Relaxed structures: Y2ZnAl

Superlattices of Y2ZnAl and Y2ZnMg were built with (001) interfaces. Each has n planes of Al and then n of Mg, and n was varied. Each stands free: its atoms and lattice relaxed, so the two kinds of layer share one in-plane lattice. The two pure crystals are given unstrained, in the same structure.

Y4Zn2MgAl (P4/mmm), 1 + 1 superlattice, relaxed in PBEsol (VASP):
{"group": "P4/mmm", "cell": {"a": 3.522, "c": 14.993}, "sites": [["Al", "1d", 0.5, 0.5, 0.5], ["Mg", "1c", 0.5, 0.5, 0], ["Y", "2g", 0, 0, 0.1469], ["Y", "2g", 0, 0, 0.3776], ["Zn", "2h", 0.5, 0.5, 0.2593]]}

Y4Zn2MgAl (P4/mmm), 2 + 2 superlattice, relaxed in r2SCAN (VASP):
{"group": "P4/mmm", "cell": {"a": 3.584, "c": 29.985}, "sites": [["Al", "2h", 0.5, 0.5, 0.3801], ["Mg", "2h", 0.5, 0.5, 0.1299], ["Y", "2g", 0, 0, 0.0576], ["Y", "2g", 0, 0, 0.2025], ["Y", "2g", 0, 0, 0.3187], ["Y", "2g", 0, 0, 0.4415], ["Zn", "1c", 0.5, 0.5, 0], ["Zn", "1d", 0.5, 0.5, 0.5], ["Zn", "2h", 0.5, 0.5, 0.2591]]}

Y4Zn2MgAl (P4/mmm), 2 + 2 superlattice, relaxed in PBEsol (VASP):
{"group": "P4/mmm", "cell": {"a": 3.534, "c": 29.774}, "sites": [["Al", "2h", 0.5, 0.5, 0.38], ["Mg", "2h", 0.5, 0.5, 0.1297], ["Y", "2g", 0, 0, 0.0571], ["Y", "2g", 0, 0, 0.2026], ["Y", "2g", 0, 0, 0.3183], ["Y", "2g", 0, 0, 0.4416], ["Zn", "1c", 0.5, 0.5, 0], ["Zn", "1d", 0.5, 0.5, 0.5], ["Zn", "2h", 0.5, 0.5, 0.259]]}

Y2ZnMg (P4/mmm), relaxed in r2SCAN (VASP):
{"group": "P4/mmm", "cell": {"a": 3.638, "c": 7.588}, "sites": [["Mg", "1d", 0.5, 0.5, 0.5], ["Y", "2g", 0, 0, 0.2254], ["Zn", "1c", 0.5, 0.5, 0]]}
